Relaxed structures: Li2AlIrO4

Biaxial strain was applied to Li2AlIrO4 in the (100) plane. Positive strain is tensile. Indices refer to the conventional cell of the ordered crystal (P2/m). On the hexagonal axes of the simpler crystal in which Ir and Al aren't told apart, (100) is of the type {0001}. The atoms and the rest of the lattice relaxed, so that the only stress is the imposed one.

Li2AlIrO4 (P2/m), relaxed in r2SCAN (our DFT code):
{"group": "P2/m", "cell": {"a": 5.019, "b": 2.932, "c": 5.165, "beta": 109.99}, "sites": [["Al", "1e", 0.5, 0.5, 0], ["Ir", "1g", 0.5, 0, 0.5], ["Li", "1a", 0, 0, 0], ["Li", "1f", 0, 0.5, 0.5], ["O", "2m", 0.2799, 0, 0.7777], ["O", "2n", 0.2787, 0.5, 0.2298]]}

Li2AlIrO4 (P2/m), relaxed in r2SCAN+SOC (our DFT code):
{"group": "P2/m", "cell": {"a": 5.025, "b": 2.93, "c": 5.174, "beta": 110.02}, "sites": [["Al", "1e", 0.5, 0.5, 0], ["Ir", "1g", 0.5, 0, 0.5], ["Li", "1a", 0, 0, 0], ["Li", "1f", 0, 0.5, 0.5], ["O", "2m", 0.2801, 0, 0.7775], ["O", "2n", 0.2781, 0.5, 0.2287]]}

Li2AlIrO4 (P2/m), relaxed in vdW-DF-cx (SIESTA):
{"group": "P2/m", "cell": {"a": 5.05, "b": 2.958, "c": 5.177, "beta": 109.66}, "sites": [["Al", "1e", 0.5, 0.5, 0], ["Ir", "1g", 0.5, 0, 0.5], ["Li", "1a", 0, 0, 0], ["Li", "1f", 0, 0.5, 0.5], ["O", "2m", 0.2787, 0, 0.7775], ["O", "2n", 0.2777, 0.5, 0.234]]}

Li2AlIrO4 (P2/m), -2% biaxial strain in the (100) plane, relaxed in r2SCAN (our DFT code):
{"group": "P2/m", "cell": {"a": 5.053, "b": 2.873, "c": 5.062, "beta": 109.23}, "sites": [["Al", "1e", 0.5, 0.5, 0], ["Ir", "1g", 0.5, 0, 0.5], ["Li", "1a", 0, 0, 0], ["Li", "1f", 0, 0.5, 0.5], ["O", "2m", 0.279, 0, 0.779], ["O", "2n", 0.2729, 0.5, 0.2287]]}

Li2AlIrO4 (P2/m), -2% biaxial strain in the (100) plane, relaxed in PBEsol (our DFT code):
{"group": "P2/m", "cell": {"a": 5.045, "b": 2.879, "c": 5.049, "beta": 109.15}, "sites": [["Al", "1f", 0, 0.5, 0.5], ["Ir", "1g", 0.5, 0, 0.5], ["Li", "1a", 0, 0, 0], ["Li", "1e", 0.5, 0.5, 0], ["O", "2m", 0.2216, 0, 0.722], ["O", "2n", 0.2314, 0.5, 0.2732]]}

Li2AlIrO4 (P2/m), -2% biaxial strain in the (100) plane, relaxed in r2SCAN+SOC (our DFT code):
{"group": "P2/m", "cell": {"a": 5.058, "b": 2.871, "c": 5.071, "beta": 109.23}, "sites": [["Al", "1e", 0.5, 0.5, 0], ["Ir", "1g", 0.5, 0, 0.5], ["Li", "1a", 0, 0, 0], ["Li", "1f", 0, 0.5, 0.5], ["O", "2m", 0.2793, 0, 0.779], ["O", "2n", 0.2723, 0.5, 0.2277]]}

Li2AlIrO4 (P2/m), -2% biaxial strain in the (100) plane, relaxed in vdW-DF-cx (SIESTA):
{"group": "P2/m", "cell": {"a": 5.073, "b": 2.899, "c": 5.09, "beta": 108.96}, "sites": [["Al", "1f", 0, 0.5, 0.5], ["Ir", "1g", 0.5, 0, 0.5], ["Li", "1a", 0, 0, 0], ["Li", "1e", 0.5, 0.5, 0], ["O", "2m", 0.2212, 0, 0.7225], ["O", "2n", 0.2323, 0.5, 0.2721]]}

Li2AlIrO4 (P2/m), -1% biaxial strain in the (100) plane, relaxed in r2SCAN (our DFT code):
{"group": "P2/m", "cell": {"a": 5.035, "b": 2.903, "c": 5.114, "beta": 109.61}, "sites": [["Al", "1e", 0.5, 0.5, 0], ["Ir", "1g", 0.5, 0, 0.5], ["Li", "1a", 0, 0, 0], ["Li", "1f", 0, 0.5, 0.5], ["O", "2m", 0.2795, 0, 0.7783], ["O", "2n", 0.2758, 0.5, 0.2292]]}

Li2AlIrO4 (P2/m), -1% biaxial strain in the (100) plane, relaxed in PBEsol (our DFT code):
{"group": "P2/m", "cell": {"a": 5.028, "b": 2.908, "c": 5.097, "beta": 109.5}, "sites": [["Al", "1e", 0.5, 0.5, 0], ["Ir", "1g", 0.5, 0, 0.5], ["Li", "1a", 0, 0, 0], ["Li", "1f", 0, 0.5, 0.5], ["O", "2m", 0.2785, 0, 0.7778], ["O", "2n", 0.2763, 0.5, 0.2321]]}

Li2AlIrO4 (P2/m), -1% biaxial strain in the (100) plane, relaxed in r2SCAN+SOC (our DFT code):
{"group": "P2/m", "cell": {"a": 5.041, "b": 2.9, "c": 5.122, "beta": 109.63}, "sites": [["Al", "1e", 0.5, 0.5, 0], ["Ir", "1g", 0.5, 0, 0.5], ["Li", "1a", 0, 0, 0], ["Li", "1f", 0, 0.5, 0.5], ["O", "2m", 0.2797, 0, 0.7782], ["O", "2n", 0.2752, 0.5, 0.2282]]}

Li2AlIrO4 (P2/m), -1% biaxial strain in the (100) plane, relaxed in vdW-DF-cx (SIESTA):
{"group": "P2/m", "cell": {"a": 5.068, "b": 2.928, "c": 5.125, "beta": 109.29}, "sites": [["Al", "1e", 0.5, 0.5, 0], ["Ir", "1g", 0.5, 0, 0.5], ["Li", "1a", 0, 0, 0], ["Li", "1f", 0, 0.5, 0.5], ["O", "2m", 0.2781, 0, 0.7782], ["O", "2n", 0.2749, 0.5, 0.2332]]}

Li2AlIrO4 (P2/m), +1% biaxial strain in the (100) plane, relaxed in r2SCAN (our DFT code):
{"group": "P2/m", "cell": {"a": 5.004, "b": 2.961, "c": 5.217, "beta": 110.36}, "sites": [["Al", "1e", 0.5, 0.5, 0], ["Ir", "1g", 0.5, 0, 0.5], ["Li", "1a", 0, 0, 0], ["Li", "1f", 0, 0.5, 0.5], ["O", "2m", 0.2804, 0, 0.7771], ["O", "2n", 0.2814, 0.5, 0.2306]]}

Li2AlIrO4 (P2/m), +1% biaxial strain in the (100) plane, relaxed in PBEsol (our DFT code):
{"group": "P2/m", "cell": {"a": 4.991, "b": 2.967, "c": 5.2, "beta": 110.23}, "sites": [["Al", "1e", 0.5, 0.5, 0], ["Ir", "1g", 0.5, 0, 0.5], ["Li", "1a", 0, 0, 0], ["Li", "1f", 0, 0.5, 0.5], ["O", "2m", 0.2798, 0, 0.7766], ["O", "2n", 0.2821, 0.5, 0.234]]}

Li2AlIrO4 (P2/m), +1% biaxial strain in the (100) plane, relaxed in r2SCAN+SOC (our DFT code):
{"group": "P2/m", "cell": {"a": 5.011, "b": 2.959, "c": 5.226, "beta": 110.41}, "sites": [["Al", "1e", 0.5, 0.5, 0], ["Ir", "1g", 0.5, 0, 0.5], ["Li", "1a", 0, 0, 0], ["Li", "1f", 0, 0.5, 0.5], ["O", "2m", 0.2806, 0, 0.7769], ["O", "2n", 0.2809, 0.5, 0.2295]]}

Li2AlIrO4 (P2/m), +1% biaxial strain in the (100) plane, relaxed in vdW-DF-cx (SIESTA):
{"group": "P2/m", "cell": {"a": 5.03, "b": 2.988, "c": 5.229, "beta": 110.02}, "sites": [["Al", "1e", 0.5, 0.5, 0], ["Ir", "1g", 0.5, 0, 0.5], ["Li", "1a", 0, 0, 0], ["Li", "1f", 0, 0.5, 0.5], ["O", "2m", 0.2792, 0, 0.7768], ["O", "2n", 0.2803, 0.5, 0.235]]}

Li2AlIrO4 (P2/m), +2% biaxial strain in the (100) plane, relaxed in r2SCAN (our DFT code):
{"group": "P2/m", "cell": {"a": 4.99, "b": 2.991, "c": 5.269, "beta": 110.72}, "sites": [["Al", "1e", 0.5, 0.5, 0], ["Ir", "1g", 0.5, 0, 0.5], ["Li", "1a", 0, 0, 0], ["Li", "1f", 0, 0.5, 0.5], ["O", "2m", 0.281, 0, 0.7765], ["O", "2n", 0.2841, 0.5, 0.2316]]}

Li2AlIrO4 (P2/m), +2% biaxial strain in the (100) plane, relaxed in PBEsol (our DFT code):
{"group": "P2/m", "cell": {"a": 4.974, "b": 2.997, "c": 5.251, "beta": 110.58}, "sites": [["Al", "1e", 0.5, 0.5, 0], ["Ir", "1g", 0.5, 0, 0.5], ["Li", "1a", 0, 0, 0], ["Li", "1f", 0, 0.5, 0.5], ["O", "2m", 0.2804, 0, 0.776], ["O", "2n", 0.2849, 0.5, 0.2352]]}

Li2AlIrO4 (P2/m), +2% biaxial strain in the (100) plane, relaxed in r2SCAN+SOC (our DFT code):
{"group": "P2/m", "cell": {"a": 4.997, "b": 2.988, "c": 5.278, "beta": 110.78}, "sites": [["Al", "1e", 0.5, 0.5, 0], ["Ir", "1g", 0.5, 0, 0.5], ["Li", "1a", 0, 0, 0], ["Li", "1f", 0, 0.5, 0.5], ["O", "2m", 0.2811, 0, 0.7763], ["O", "2n", 0.2836, 0.5, 0.2305]]}

Li2AlIrO4 (P2/m), +2% biaxial strain in the (100) plane, relaxed in vdW-DF-cx (SIESTA):
{"group": "P2/m", "cell": {"a": 5.012, "b": 3.017, "c": 5.28, "beta": 110.34}, "sites": [["Al", "1e", 0.5, 0.5, 0], ["Ir", "1g", 0.5, 0, 0.5], ["Li", "1a", 0, 0, 0], ["Li", "1f", 0, 0.5, 0.5], ["O", "2m", 0.2797, 0, 0.7763], ["O", "2n", 0.2829, 0.5, 0.2363]]}

Li2AlIrO4 (P2/m), +2% biaxial strain in the (100) plane, other dimensions held, relaxed in r2SCAN (our DFT code):
{"group": "P2/m", "cell": {"a": 5.03, "b": 2.991, "c": 5.269, "beta": 110.35}, "sites": [["Al", "1e", 0.5, 0.5, 0], ["Ir", "1g", 0.5, 0, 0.5], ["Li", "1a", 0, 0, 0], ["Li", "1f", 0, 0.5, 0.5], ["O", "2m", 0.2826, 0, 0.7777], ["O", "2n", 0.2853, 0.5, 0.2326]]}

Li2AlIrO4 (P2/m), +2% biaxial strain in the (100) plane, other dimensions held, relaxed in PBEsol (our DFT code):
{"group": "P2/m", "cell": {"a": 5.02, "b": 2.997, "c": 5.251, "beta": 110.24}, "sites": [["Al", "1e", 0.5, 0.5, 0], ["Ir", "1g", 0.5, 0, 0.5], ["Li", "1a", 0, 0, 0], ["Li", "1f", 0, 0.5, 0.5], ["O", "2m", 0.2821, 0, 0.777], ["O", "2n", 0.2864, 0.5, 0.2361]]}

Li2AlIrO4 (P2/m), +2% biaxial strain in the (100) plane, other dimensions held, relaxed in r2SCAN+SOC (our DFT code):
{"group": "P2/m", "cell": {"a": 5.037, "b": 2.988, "c": 5.278, "beta": 110.38}, "sites": [["Al", "1e", 0.5, 0.5, 0], ["Ir", "1g", 0.5, 0, 0.5], ["Li", "1a", 0, 0, 0], ["Li", "1f", 0, 0.5, 0.5], ["O", "2m", 0.2827, 0, 0.7776], ["O", "2n", 0.2847, 0.5, 0.2315]]}

Li2AlIrO4 (P2/m), +2% biaxial strain in the (100) plane, other dimensions held, relaxed in vdW-DF-cx (SIESTA):
{"group": "P2/m", "cell": {"a": 5.061, "b": 3.017, "c": 5.28, "beta": 110.03}, "sites": [["Al", "1e", 0.5, 0.5, 0], ["Ir", "1g", 0.5, 0, 0.5], ["Li", "1a", 0, 0, 0], ["Li", "1f", 0, 0.5, 0.5], ["O", "2m", 0.2814, 0, 0.7772], ["O", "2n", 0.2844, 0.5, 0.2372]]}
